Relaxed structures: PtCuAl3

In PtCuAl3, one Cu atom in 6 was replaced by Co or Ni. All runs used one cell of 30 atoms, in which the atoms and the lattice relaxed.

Co substituting for Cu in PtCuAl3 (P3m1), 1 in 6, relaxed in PBEsol (VASP):
{"group": "P31m", "cell": {"a": 7.229, "c": 10.076}, "sites": [["Al", "1a", 0, 0, 0.3174], ["Al", "1a", 0, 0, 0.8285], ["Al", "2b", "1/3", "2/3", 0.3199], ["Al", "2b", "1/3", "2/3", 0.8222], ["Al", "3c", 0, 0.3252, 0.0036], ["Al", "3c", 0, 0.3328, 0.4928], ["Al", "3c", 0, 0.6672, 0.678], ["Al", "3c", 0, 0.6828, 0.1763], ["Co", "1a", 0, 0, 0.0768], ["Cu", "1a", 0, 0, 0.5804], ["Cu", "2b", "1/3", "2/3", 0.0774], ["Cu", "2b", "1/3", "2/3", 0.5783], ["Pt", "3c", 0, 0.6598, 0.9248], ["Pt", "3c", 0, 0.6663, 0.4249]]}

Ni substituting for Cu in PtCuAl3 (P3m1), 1 in 6, relaxed in PBEsol (VASP):
{"group": "P31m", "cell": {"a": 7.247, "c": 10.054}, "sites": [["Al", "1a", 0, 0, 0.3192], ["Al", "1a", 0, 0, 0.8263], ["Al", "2b", "1/3", "2/3", 0.3206], ["Al", "2b", "1/3", "2/3", 0.8223], ["Al", "3c", 0, 0.3279, 0.9998], ["Al", "3c", 0, 0.333, 0.493], ["Al", "3c", 0, 0.6673, 0.6784], ["Al", "3c", 0, 0.6765, 0.1772], ["Cu", "1a", 0, 0, 0.58], ["Cu", "2b", "1/3", "2/3", 0.0781], ["Cu", "2b", "1/3", "2/3", 0.5784], ["Ni", "1a", 0, 0, 0.078], ["Pt", "3c", 0, 0.6623, 0.9254], ["Pt", "3c", 0, 0.6664, 0.4254]]}
